Relaxed structures: SbNi2AlO6

One point defect at a time was put into SbNi2AlO6: Al vacancy; Ni vacancy (site 1 of 2); Al-on-Sb antisite. The perfect cell has 40 atoms. Its lattice was held, and the atoms relaxed.

A neutral Al vacancy in SbNi2AlO6 (R3), 40-atom cell, spin-polarized, relaxed in PBE (VASP):
{"group": "R3", "cell": {"a": 10.193, "c": 13.662}, "sites": [["Al", "9b", 0.1655, 0.8293, 0.5313], ["Ni", "3a", 0, 0, 0.0068], ["Ni", "3a", 0, 0, 0.4948], ["Ni", "9b", 0.0001, 0.4971, 0.9933], ["Ni", "9b", 0.1696, 0.3408, 0.8302], ["O", "9b", 0.0011, 0.8485, 0.0915], ["O", "9b", 0.0032, 0.3534, 0.1039], ["O", "9b", 0.0045, 0.1727, 0.9332], ["O", "9b", 0.0048, 0.6561, 0.5924], ["O", "9b", 0.0147, 0.161, 0.5978], ["O", "9b", 0.0176, 0.8289, 0.4329], ["O", "9b", 0.1591, 0.4724, 0.9329], ["O", "9b", 0.1688, 0.6844, 0.4327], ["Sb", "3a", 0, 0, 0.6972], ["Sb", "9b", 0.1668, 0.8328, 0.0307]]}

A neutral Ni vacancy (site 1 of 2) in SbNi2AlO6 (R3), 40-atom cell, spin-polarized, relaxed in PBE (VASP):
{"group": "R3", "cell": {"a": 10.193, "c": 13.662}, "sites": [["Al", "3a", 0, 0, 0.1908], ["Al", "9b", 0.0007, 0.4987, 0.1976], ["Ni", "3a", 0, 0, 0.4924], ["Ni", "9b", 0.0038, 0.5004, 0.9942], ["Ni", "9b", 0.1661, 0.3347, 0.8329], ["O", "9b", 0.0028, 0.685, 0.9322], ["O", "9b", 0.0073, 0.3535, 0.0984], ["O", "9b", 0.0101, 0.1582, 0.5965], ["O", "9b", 0.0128, 0.1968, 0.9239], ["O", "9b", 0.0134, 0.8237, 0.4321], ["O", "9b", 0.1537, 0.152, 0.1075], ["O", "9b", 0.1709, 0.6867, 0.4335], ["O", "9b", 0.1755, 0.0221, 0.264], ["Sb", "3a", 0, 0, 0.6964], ["Sb", "9b", 0.0137, 0.5097, 0.6975]]}
